Relaxed structures: Ca3ZnN

In Ca3ZnN, one N atom in 8 was replaced by P or S. All runs used one cell of 40 atoms, in which the atoms and the lattice relaxed.

Ca3ZnN (Pm-3m), relaxed in r2SCAN+D3(BJ)-ATM:
{"group": "Pm-3m", "cell": {"a": 4.845}, "sites": [["Ca", "3c", 0, 0.5, 0.5], ["N", "1b", 0.5, 0.5, 0.5], ["Zn", "1a", 0, 0, 0]]}

Ca3ZnN (Pm-3m), relaxed in HISS:
{"group": "Pm-3m", "cell": {"a": 4.89}, "sites": [["Ca", "3c", 0, 0.5, 0.5], ["N", "1b", 0.5, 0.5, 0.5], ["Zn", "1a", 0, 0, 0]]}

P substituting for N in Ca3ZnN (Pm-3m), 1 in 8, relaxed in r2SCAN:
{"group": "Pm-3m", "cell": {"a": 9.893}, "sites": [["Ca", "6e", 0, 0, 0.2699], ["Ca", "6f", 0.2503, 0.5, 0.5], ["Ca", "12h", 0, 0.2536, 0.5], ["N", "1b", 0.5, 0.5, 0.5], ["N", "3c", 0, 0.5, 0.5], ["N", "3d", 0, 0, 0.5], ["P", "1a", 0, 0, 0], ["Zn", "8g", 0.2518, 0.2518, 0.2518]]}

P substituting for N in Ca3ZnN (Pm-3m), 1 in 8, relaxed in PBEsol:
{"group": "Pm-3m", "cell": {"a": 9.805}, "sites": [["Ca", "6e", 0, 0, 0.2697], ["Ca", "6f", 0.2504, 0.5, 0.5], ["Ca", "12h", 0, 0.2535, 0.5], ["N", "1b", 0.5, 0.5, 0.5], ["N", "3c", 0, 0.5, 0.5], ["N", "3d", 0, 0, 0.5], ["P", "1a", 0, 0, 0], ["Zn", "8g", 0.2513, 0.2513, 0.2513]]}

P substituting for N in Ca3ZnN (Pm-3m), 1 in 8, relaxed in r2SCAN+D3(BJ)-ATM:
{"group": "Pm-3m", "cell": {"a": 9.843}, "sites": [["Ca", "6e", 0, 0, 0.2697], ["Ca", "6f", 0.2503, 0.5, 0.5], ["Ca", "12h", 0, 0.2534, 0.5], ["N", "1b", 0.5, 0.5, 0.5], ["N", "3c", 0, 0.5, 0.5], ["N", "3d", 0, 0, 0.5], ["P", "1a", 0, 0, 0], ["Zn", "8g", 0.2516, 0.2516, 0.2516]]}

P substituting for N in Ca3ZnN (Pm-3m), 1 in 8, relaxed in HISS:
{"group": "Pm-3m", "cell": {"a": 9.938}, "sites": [["Ca", "6e", 0, 0, 0.2706], ["Ca", "6f", 0.2503, 0.5, 0.5], ["Ca", "12h", 0, 0.2538, 0.5], ["N", "1b", 0.5, 0.5, 0.5], ["N", "3c", 0, 0.5, 0.5], ["N", "3d", 0, 0, 0.5], ["P", "1a", 0, 0, 0], ["Zn", "8g", 0.2512, 0.2512, 0.2512]]}

P substituting for N in Ca3ZnN (Pm-3m), 1 in 8, relaxed in HSE06:
{"group": "Pm-3m", "cell": {"a": 9.943}, "sites": [["Ca", "6e", 0, 0, 0.2704], ["Ca", "6f", 0.2503, 0.5, 0.5], ["Ca", "12h", 0, 0.2538, 0.5], ["N", "1b", 0.5, 0.5, 0.5], ["N", "3c", 0, 0.5, 0.5], ["N", "3d", 0, 0, 0.5], ["P", "1a", 0, 0, 0], ["Zn", "8g", 0.2512, 0.2512, 0.2512]]}

S substituting for N in Ca3ZnN (Pm-3m), 1 in 8, relaxed in r2SCAN:
{"group": "Pm-3m", "cell": {"a": 9.867}, "sites": [["Ca", "6e", 0, 0, 0.2703], ["Ca", "6f", 0.2512, 0.5, 0.5], ["Ca", "12h", 0, 0.2539, 0.5], ["N", "1b", 0.5, 0.5, 0.5], ["N", "3c", 0, 0.5, 0.5], ["N", "3d", 0, 0, 0.5], ["S", "1a", 0, 0, 0], ["Zn", "8g", 0.249, 0.249, 0.249]]}

S substituting for N in Ca3ZnN (Pm-3m), 1 in 8, relaxed in PBEsol:
{"group": "Pm-3m", "cell": {"a": 9.781}, "sites": [["Ca", "6e", 0, 0, 0.2699], ["Ca", "6f", 0.2512, 0.5, 0.5], ["Ca", "12h", 0, 0.2537, 0.5], ["N", "1b", 0.5, 0.5, 0.5], ["N", "3c", 0, 0.5, 0.5], ["N", "3d", 0, 0, 0.5], ["S", "1a", 0, 0, 0], ["Zn", "8g", 0.2488, 0.2488, 0.2488]]}

S substituting for N in Ca3ZnN (Pm-3m), 1 in 8, relaxed in r2SCAN+D3(BJ)-ATM:
{"group": "Pm-3m", "cell": {"a": 9.817}, "sites": [["Ca", "6e", 0, 0, 0.2701], ["Ca", "6f", 0.2511, 0.5, 0.5], ["Ca", "12h", 0, 0.2537, 0.5], ["N", "1b", 0.5, 0.5, 0.5], ["N", "3c", 0, 0.5, 0.5], ["N", "3d", 0, 0, 0.5], ["S", "1a", 0, 0, 0], ["Zn", "8g", 0.249, 0.249, 0.249]]}

S substituting for N in Ca3ZnN (Pm-3m), 1 in 8, relaxed in HISS:
{"group": "Pm-3m", "cell": {"a": 9.913}, "sites": [["Ca", "6e", 0, 0, 0.2711], ["Ca", "6f", 0.2514, 0.5, 0.5], ["Ca", "12h", 0, 0.2543, 0.5], ["N", "1b", 0.5, 0.5, 0.5], ["N", "3c", 0, 0.5, 0.5], ["N", "3d", 0, 0, 0.5], ["S", "1a", 0, 0, 0], ["Zn", "8g", 0.2486, 0.2486, 0.2486]]}

S substituting for N in Ca3ZnN (Pm-3m), 1 in 8, relaxed in HSE06:
{"group": "Pm-3m", "cell": {"a": 9.919}, "sites": [["Ca", "6e", 0, 0, 0.271], ["Ca", "6f", 0.2514, 0.5, 0.5], ["Ca", "12h", 0, 0.2542, 0.5], ["N", "1b", 0.5, 0.5, 0.5], ["N", "3c", 0, 0.5, 0.5], ["N", "3d", 0, 0, 0.5], ["S", "1a", 0, 0, 0], ["Zn", "8g", 0.2487, 0.2487, 0.2487]]}
